Relaxed structures: Ti2VMoC4

In Ti2VMoC4, one V atom in 4 was replaced by Mn or W. All runs used one cell of 32 atoms, in which the atoms and the lattice relaxed.

Ti2VMoC4 (R3m), relaxed in r2SCAN+rVV10:
{"group": "R3m", "cell": {"a": 3.023, "c": 29.75}, "sites": [["C", "3a", 0, 0, 0.1221], ["C", "3a", 0, 0, 0.377], ["C", "3a", 0, 0, 0.6257], ["C", "3a", 0, 0, 0.8748], ["Mo", "3a", 0, 0, 0.4988], ["Ti", "3a", 0, 0, 0.0013], ["Ti", "3a", 0, 0, 0.2506], ["V", "3a", 0, 0, 0.7497]]}

Mn substituting for V in Ti2VMoC4 (R3m), 1 in 4, spin-polarized, relaxed in r2SCAN:
{"group": "R3m", "cell": {"a": 6.071, "c": 29.675}, "sites": [["C", "3a", 0, 0, 0.1229], ["C", "3a", 0, 0, 0.3742], ["C", "3a", 0, 0, 0.6235], ["C", "3a", 0, 0, 0.8768], ["C", "9b", 0.002, 0.501, 0.8789], ["C", "9b", 0.1667, 0.3334, 0.4593], ["C", "9b", 0.1667, 0.3334, 0.9558], ["C", "9b", 0.1667, 0.3335, 0.7074], ["Mn", "3a", 0, 0, 0.2535], ["Mo", "3a", 0, 0, 0.4998], ["Mo", "9b", 0.1765, 0.353, 0.8356], ["Ti", "3a", 0, 0, 0.7517], ["Ti", "3a", 0, 0, 0.9975], ["Ti", "9b", 0.0012, 0.5006, 0.7493], ["Ti", "9b", 0.1673, 0.3347, 0.332], ["V", "9b", 0.0091, 0.5045, 0.2484]]}

Mn substituting for V in Ti2VMoC4 (R3m), 1 in 4, spin-polarized, relaxed in PBEsol:
{"group": "R3m", "cell": {"a": 6.018, "c": 29.468}, "sites": [["C", "3a", 0, 0, 0.1236], ["C", "3a", 0, 0, 0.3742], ["C", "3a", 0, 0, 0.6234], ["C", "3a", 0, 0, 0.8772], ["C", "9b", 0.0034, 0.5017, 0.8789], ["C", "9b", 0.1667, 0.3334, 0.7073], ["C", "9b", 0.1668, 0.3336, 0.4591], ["C", "9b", 0.1674, 0.3347, 0.9557], ["Mn", "3a", 0, 0, 0.2548], ["Mo", "3a", 0, 0, 0.4999], ["Mo", "9b", 0.1734, 0.3468, 0.8354], ["Ti", "3a", 0, 0, 0.751], ["Ti", "3a", 0, 0, 0.9973], ["Ti", "9b", 0.0009, 0.5005, 0.7491], ["Ti", "9b", 0.167, 0.3341, 0.3319], ["V", "9b", 0.0097, 0.5048, 0.2488]]}

Mn substituting for V in Ti2VMoC4 (R3m), 1 in 4, spin-polarized, relaxed in r2SCAN+rVV10:
{"group": "R3m", "cell": {"a": 6.061, "c": 29.628}, "sites": [["C", "3a", 0, 0, 0.1231], ["C", "3a", 0, 0, 0.3765], ["C", "3a", 0, 0, 0.6259], ["C", "3a", 0, 0, 0.8771], ["C", "9b", 0, 0.5, 0.3775], ["C", "9b", 0.0001, 0.5, 0.626], ["C", "9b", 0.0001, 0.5001, 0.8741], ["C", "9b", 0.1678, 0.3355, 0.4544], ["Mn", "3a", 0, 0, 0.7466], ["Mo", "3a", 0, 0, 0.5001], ["Mo", "9b", 0.0192, 0.5096, 0.4978], ["Ti", "3a", 0, 0, 0.0024], ["Ti", "3a", 0, 0, 0.2484], ["Ti", "9b", 0.0013, 0.5006, 0.0013], ["Ti", "9b", 0.1672, 0.3344, 0.5841], ["V", "9b", 0.1711, 0.3422, 0.0849]]}

W substituting for V in Ti2VMoC4 (R3m), 1 in 4, relaxed in r2SCAN:
{"group": "R3m", "cell": {"a": 6.074, "c": 29.94}, "sites": [["C", "3a", 0, 0, 0.1267], ["C", "3a", 0, 0, 0.3743], ["C", "3a", 0, 0, 0.6226], ["C", "3a", 0, 0, 0.8797], ["C", "9b", 0.0005, 0.5002, 0.1241], ["C", "9b", 0.0015, 0.5007, 0.6239], ["C", "9b", 0.1667, 0.3334, 0.7078], ["C", "9b", 0.1686, 0.3371, 0.2101], ["Mo", "3a", 0, 0, 0.5027], ["Mo", "9b", 0.0244, 0.5122, 0.5], ["Ti", "3a", 0, 0, 0.7482], ["Ti", "3a", 0, 0, 0.9994], ["Ti", "9b", 0.1667, 0.3335, 0.0833], ["Ti", "9b", 0.1668, 0.3336, 0.3324], ["V", "9b", 0.1706, 0.3411, 0.584], ["W", "3a", 0, 0, 0.2493]]}

W substituting for V in Ti2VMoC4 (R3m), 1 in 4, relaxed in PBEsol:
{"group": "R3m", "cell": {"a": 6.032, "c": 29.716}, "sites": [["C", "3a", 0, 0, 0.1206], ["C", "3a", 0, 0, 0.3776], ["C", "3a", 0, 0, 0.6257], ["C", "3a", 0, 0, 0.8732], ["C", "9b", 0.0001, 0.5, 0.6255], ["C", "9b", 0.0047, 0.5023, 0.1233], ["C", "9b", 0.167, 0.3341, 0.2092], ["C", "9b", 0.1678, 0.3356, 0.7093], ["Mo", "3a", 0, 0, 0.4988], ["Mo", "9b", 0.1767, 0.3534, 0.8329], ["Ti", "3a", 0, 0, 0.0006], ["Ti", "3a", 0, 0, 0.2513], ["Ti", "9b", 0.0001, 0.5001, 0.2502], ["Ti", "9b", 0.0007, 0.5004, 0.0009], ["V", "9b", 0.0082, 0.5041, 0.7494], ["W", "3a", 0, 0, 0.75]]}

W substituting for V in Ti2VMoC4 (R3m), 1 in 4, relaxed in r2SCAN+rVV10:
{"group": "R3m", "cell": {"a": 6.064, "c": 29.892}, "sites": [["C", "3a", 0, 0, 0.1202], ["C", "3a", 0, 0, 0.3774], ["C", "3a", 0, 0, 0.6257], ["C", "3a", 0, 0, 0.8733], ["C", "9b", 0.0001, 0.5, 0.6256], ["C", "9b", 0.0039, 0.502, 0.1232], ["C", "9b", 0.167, 0.3339, 0.2092], ["C", "9b", 0.1675, 0.3349, 0.7094], ["Mo", "3a", 0, 0, 0.4977], ["Mo", "9b", 0.1785, 0.357, 0.8332], ["Ti", "3a", 0, 0, 0.0006], ["Ti", "3a", 0, 0, 0.2517], ["Ti", "9b", 0.0001, 0.5001, 0.25], ["Ti", "9b", 0.0003, 0.5002, 0.0009], ["V", "9b", 0.0075, 0.5037, 0.7493], ["W", "3a", 0, 0, 0.7506]]}
